BaIrAl4 (Pmma)

This crystal was derived from BaIrIn4 (Pmma) by replacing In by Al.

Method
Structure relaxed by r2SCAN in a DFT program. Relaxed separately: the hybrid HSE06, PBEsol and the machine-learned potential PET-OMat-S.

Computing times, on virtual CPUs of a shared Intel Xeon server
Method | k-points | One run
r2SCAN | 4×7×4 | 2.4 min on 1 CPU
PBEsol | 4×7×4 | 2 min on 1 CPU
r2SCAN+SOC | 4×7×4 | 2.9 min on 2 CPUs
HSE06 | 4×7×4 | 1.9 min on 4 CPUs
HISS | 4×7×4 | 1.9 min on 4 CPUs
PET-OMat-S | n/a | under 1 s on 1 CPU
One run is the wall time to compute the 12-atom cell from scratch, at fixed geometry with those k-points, plus any analysis of its bands, orbitals and charges, which differs between methods.

HSE06 tends to make a metal's bands too wide and its moments too large, so a GGA is often nearer to measurement. The density of states is a broadened average over interpolated bands, and can be 20% or more from the value at the Fermi level itself.

Structure
{"space_group": "Pmma (No. 51)", "abc_angstrom": [7.977, 4.164, 7.819], "angles": [90, 90, 90], "sites": [["Al", "2a", 0, 0, 0], ["Al", "2f", 0.25, 0.5, 0.0549], ["Al", "4j", 0.0738, 0.5, 0.7497], ["Ba", "2e", 0.25, 0, 0.4019], ["Ir", "2e", 0.75, 0, 0.1639]]}

Properties
Property | r2SCAN | HSE06 | PBEsol | PET-OMat-S
Formation energy (eV/atom) | −0.603 | −0.641 | −0.535 | −0.539
Volume per atom (Å³) | 21.64 | 21.31 | 20.82 | 21.70
Bulk modulus (GPa) | n/a | n/a | 63 | 63
Density of states within 0.4 eV of E_F (states/eV per atom) | 0.33 | 0.28 | 0.35 | n/a
Shear modulus (GPa) | n/a | n/a | 42 | 45
Debye temperature from elasticity (K) | n/a | n/a | 320 | 336

It has no band gap in r2SCAN, and the states at the Fermi level are mainly Al p. It has none in HSE06 or HISS either.

Stability
At 0 K, PBEsol finds no imaginary vibration at the zone centre.